Relaxed structures: BaNbO3

In BaNbO3, one Nb atom in 8 was replaced by Ge or Re. All runs used one cell of 40 atoms, in which the atoms and the lattice relaxed.

Ge substituting for Nb in BaNbO3 (Pm-3m), 1 in 8, relaxed in r2SCAN:
{"group": "Pm-3m", "cell": {"a": 8.158}, "sites": [["Ba", "8g", 0.2467, 0.2467, 0.2467], ["Ge", "1a", 0, 0, 0], ["Nb", "1b", 0.5, 0.5, 0.5], ["Nb", "3c", 0, 0.5, 0.5], ["Nb", "3d", 0, 0, 0.5], ["O", "6e", 0, 0, 0.2386], ["O", "6f", 0.2495, 0.5, 0.5], ["O", "12h", 0, 0.2478, 0.5]]}

Ge substituting for Nb in BaNbO3 (Pm-3m), 1 in 8, relaxed in PBEsol:
{"group": "Pm-3m", "cell": {"a": 8.108}, "sites": [["Ba", "8g", 0.2469, 0.2469, 0.2469], ["Ge", "1a", 0, 0, 0], ["Nb", "1b", 0.5, 0.5, 0.5], ["Nb", "3c", 0, 0.5, 0.5], ["Nb", "3d", 0, 0, 0.5], ["O", "6e", 0, 0, 0.2398], ["O", "6f", 0.2496, 0.5, 0.5], ["O", "12h", 0, 0.2481, 0.5]]}

Ge substituting for Nb in BaNbO3 (Pm-3m), 1 in 8, relaxed in r2SCAN+SOC:
{"group": "Pm-3m", "cell": {"a": 8.158}, "sites": [["Ba", "8g", 0.2468, 0.2468, 0.2468], ["Ge", "1a", 0, 0, 0], ["Nb", "1b", 0.5, 0.5, 0.5], ["Nb", "3c", 0, 0.5, 0.5], ["Nb", "3d", 0, 0, 0.5], ["O", "6e", 0, 0, 0.2386], ["O", "6f", 0.2495, 0.5, 0.5], ["O", "12h", 0, 0.2479, 0.5]]}

Ge substituting for Nb in BaNbO3 (Pm-3m), 1 in 8, relaxed in HSE06:
{"group": "Pm-3m", "cell": {"a": 8.121}, "sites": [["Ba", "8g", 0.2467, 0.2467, 0.2467], ["Ge", "1a", 0, 0, 0], ["Nb", "1b", 0.5, 0.5, 0.5], ["Nb", "3c", 0, 0.5, 0.5], ["Nb", "3d", 0, 0, 0.5], ["O", "6e", 0, 0, 0.239], ["O", "6f", 0.2494, 0.5, 0.5], ["O", "12h", 0, 0.2474, 0.5]]}

Re substituting for Nb in BaNbO3 (Pm-3m), 1 in 8, relaxed in r2SCAN:
{"group": "Pm-3m", "cell": {"a": 8.181}, "sites": [["Ba", "8g", 0.2468, 0.2468, 0.2468], ["Nb", "1b", 0.5, 0.5, 0.5], ["Nb", "3c", 0, 0.5, 0.5], ["Nb", "3d", 0, 0, 0.5], ["O", "6e", 0, 0, 0.2548], ["O", "6f", 0.2508, 0.5, 0.5], ["O", "12h", 0, 0.2522, 0.5], ["Re", "1a", 0, 0, 0]]}

Re substituting for Nb in BaNbO3 (Pm-3m), 1 in 8, relaxed in PBEsol:
{"group": "Pm-3m", "cell": {"a": 8.125}, "sites": [["Ba", "8g", 0.247, 0.247, 0.247], ["Nb", "1b", 0.5, 0.5, 0.5], ["Nb", "3c", 0, 0.5, 0.5], ["Nb", "3d", 0, 0, 0.5], ["O", "6e", 0, 0, 0.2526], ["O", "6f", 0.2504, 0.5, 0.5], ["O", "12h", 0, 0.2515, 0.5], ["Re", "1a", 0, 0, 0]]}

Re substituting for Nb in BaNbO3 (Pm-3m), 1 in 8, relaxed in r2SCAN+SOC:
{"group": "Pm-3m", "cell": {"a": 8.181}, "sites": [["Ba", "8g", 0.247, 0.247, 0.247], ["Nb", "1b", 0.5, 0.5, 0.5], ["Nb", "3c", 0, 0.5, 0.5], ["Nb", "3d", 0, 0, 0.5], ["O", "6e", 0, 0, 0.2546], ["O", "6f", 0.2508, 0.5, 0.5], ["O", "12h", 0, 0.2521, 0.5], ["Re", "1a", 0, 0, 0]]}

Re substituting for Nb in BaNbO3 (Pm-3m), 1 in 8, relaxed in HSE06:
{"group": "Pm-3m", "cell": {"a": 8.146}, "sites": [["Ba", "8g", 0.2457, 0.2457, 0.2457], ["Nb", "1b", 0.5, 0.5, 0.5], ["Nb", "3c", 0, 0.5, 0.5], ["Nb", "3d", 0, 0, 0.5], ["O", "6e", 0, 0, 0.2582], ["O", "6f", 0.2517, 0.5, 0.5], ["O", "12h", 0, 0.2533, 0.5], ["Re", "1a", 0, 0, 0]]}
